Relaxed structures: Cu2ZnSnS4

In Cu2ZnSnS4, one Cu atom in 8 was replaced by Ru or W. All runs used one cell of 32 atoms, in which the atoms and the lattice relaxed.

Cu2ZnSnS4 (I-42m), relaxed in CAM-B3LYP:
{"group": "I-42m", "cell": {"a": 5.448, "c": 11.039}, "sites": [["Cu", "4d", 0, 0.5, 0.25], ["S", "8i", 0.2459, 0.2459, 0.8717], ["Sn", "2b", 0, 0, 0.5], ["Zn", "2a", 0, 0, 0]]}

Ru substituting for Cu in Cu2ZnSnS4 (I-42m), 1 in 8, spin-polarized, relaxed in r2SCAN:
{"group": "I-4", "cell": {"a": 7.662, "c": 21.826}, "sites": [["Cu", "2b", 0, 0, 0.5], ["Cu", "2c", 0, 0.5, 0.25], ["Cu", "2d", 0, 0.5, 0.75], ["Cu", "4e", 0, 0, 0.248], ["Cu", "4f", 0, 0.5, 0.0008], ["Ru", "2a", 0, 0, 0], ["S", "8g", 0.0064, 0.7488, 0.191], ["S", "8g", 0.0067, 0.2494, 0.4412], ["S", "8g", 0.0097, 0.2567, 0.94], ["S", "8g", 0.0109, 0.7521, 0.6931], ["Sn", "8g", 0.2455, 0.2495, 0.6262], ["Zn", "8g", 0.2463, 0.2503, 0.374]]}

Ru substituting for Cu in Cu2ZnSnS4 (I-42m), 1 in 8, spin-polarized, relaxed in PBEsol (doubtful):
{"group": "I-4", "cell": {"a": 7.611, "c": 21.662}, "sites": [["Cu", "2b", 0, 0, 0.5], ["Cu", "2c", 0, 0.5, 0.25], ["Cu", "2d", 0, 0.5, 0.75], ["Cu", "4e", 0, 0, 0.2483], ["Cu", "4f", 0, 0.5, 0.5005], ["Ru", "2a", 0, 0, 0], ["S", "8g", 0.008, 0.2497, 0.4427], ["S", "8g", 0.0089, 0.749, 0.1921], ["S", "8g", 0.014, 0.2504, 0.9429], ["S", "8g", 0.0171, 0.7516, 0.6941], ["Sn", "8g", 0.244, 0.2501, 0.6266], ["Zn", "8g", 0.2439, 0.2523, 0.3745]]}

Ru substituting for Cu in Cu2ZnSnS4 (I-42m), 1 in 8, spin-polarized, relaxed in r2SCAN+D3(BJ):
{"group": "I-4", "cell": {"a": 7.619, "c": 21.701}, "sites": [["Cu", "2b", 0, 0, 0.5], ["Cu", "2c", 0, 0.5, 0.25], ["Cu", "2d", 0, 0.5, 0.75], ["Cu", "4e", 0, 0, 0.2479], ["Cu", "4f", 0, 0.5, 0.001], ["Ru", "2a", 0, 0, 0], ["S", "8g", 0.0066, 0.7486, 0.191], ["S", "8g", 0.0069, 0.2493, 0.4413], ["S", "8g", 0.01, 0.2571, 0.94], ["S", "8g", 0.0112, 0.7522, 0.6932], ["Sn", "8g", 0.2454, 0.2495, 0.6262], ["Zn", "8g", 0.2463, 0.2503, 0.374]]}

Ru substituting for Cu in Cu2ZnSnS4 (I-42m), 1 in 8, spin-polarized, relaxed in HSE06:
{"group": "I-4", "cell": {"a": 7.696, "c": 22.016}, "sites": [["Cu", "2b", 0, 0, 0.5], ["Cu", "2c", 0, 0.5, 0.25], ["Cu", "2d", 0, 0.5, 0.75], ["Cu", "4e", 0, 0, 0.2485], ["Cu", "4f", 0, 0.5, 0.0013], ["Ru", "2a", 0, 0, 0], ["S", "8g", 0.0038, 0.7491, 0.1898], ["S", "8g", 0.004, 0.2492, 0.4397], ["S", "8g", 0.0059, 0.257, 0.9386], ["S", "8g", 0.0065, 0.7517, 0.6914], ["Sn", "8g", 0.2468, 0.2494, 0.626], ["Zn", "8g", 0.2475, 0.2498, 0.3742]]}

Ru substituting for Cu in Cu2ZnSnS4 (I-42m), 1 in 8, spin-polarized, relaxed in CAM-B3LYP:
{"group": "I-4", "cell": {"a": 7.72, "c": 22.209}, "sites": [["Cu", "2b", 0, 0, 0.5], ["Cu", "2c", 0, 0.5, 0.25], ["Cu", "2d", 0, 0.5, 0.75], ["Cu", "4e", 0, 0, 0.2483], ["Cu", "4f", 0, 0.5, 0.0015], ["Ru", "2a", 0, 0, 0], ["S", "8g", 0.003, 0.749, 0.1888], ["S", "8g", 0.0033, 0.2492, 0.4386], ["S", "8g", 0.0045, 0.2592, 0.9366], ["S", "8g", 0.0049, 0.7522, 0.6906], ["Sn", "8g", 0.247, 0.2488, 0.6261], ["Zn", "8g", 0.2478, 0.249, 0.3739]]}

W substituting for Cu in Cu2ZnSnS4 (I-42m), 1 in 8, relaxed in r2SCAN:
{"group": "I-4", "cell": {"a": 7.717, "c": 21.892}, "sites": [["Cu", "2b", 0, 0, 0.5], ["Cu", "2c", 0, 0.5, 0.25], ["Cu", "2d", 0, 0.5, 0.75], ["Cu", "4e", 0, 0, 0.248], ["Cu", "4f", 0, 0.5, 0.0031], ["S", "8g", 0.0072, 0.2482, 0.4415], ["S", "8g", 0.0083, 0.7485, 0.192], ["S", "8g", 0.0195, 0.2499, 0.9442], ["S", "8g", 0.0232, 0.7516, 0.6942], ["Sn", "8g", 0.2399, 0.2493, 0.6284], ["W", "2a", 0, 0, 0], ["Zn", "8g", 0.2363, 0.2559, 0.3732]]}

W substituting for Cu in Cu2ZnSnS4 (I-42m), 1 in 8, relaxed in PBEsol:
{"group": "I-4", "cell": {"a": 7.674, "c": 21.685}, "sites": [["Cu", "2b", 0, 0, 0.5], ["Cu", "2c", 0, 0.5, 0.25], ["Cu", "2d", 0, 0.5, 0.75], ["Cu", "4e", 0, 0, 0.2479], ["Cu", "4f", 0, 0.5, 0.003], ["S", "8g", 0.0089, 0.2482, 0.4427], ["S", "8g", 0.0098, 0.7485, 0.193], ["S", "8g", 0.0218, 0.2505, 0.9447], ["S", "8g", 0.0258, 0.7517, 0.6954], ["Sn", "8g", 0.2392, 0.2489, 0.6286], ["W", "2a", 0, 0, 0], ["Zn", "8g", 0.2354, 0.2563, 0.3731]]}

W substituting for Cu in Cu2ZnSnS4 (I-42m), 1 in 8, relaxed in r2SCAN+D3(BJ):
{"group": "I-4", "cell": {"a": 7.671, "c": 21.757}, "sites": [["Cu", "2b", 0, 0, 0.5], ["Cu", "2c", 0, 0.5, 0.25], ["Cu", "2d", 0, 0.5, 0.75], ["Cu", "4e", 0, 0, 0.2478], ["Cu", "4f", 0, 0.5, 0.0027], ["S", "8g", 0.0068, 0.2483, 0.4416], ["S", "8g", 0.0081, 0.7485, 0.1919], ["S", "8g", 0.0194, 0.2509, 0.9439], ["S", "8g", 0.0239, 0.7517, 0.6943], ["Sn", "8g", 0.2393, 0.2494, 0.6285], ["W", "2a", 0, 0, 0], ["Zn", "8g", 0.2369, 0.2561, 0.3735]]}
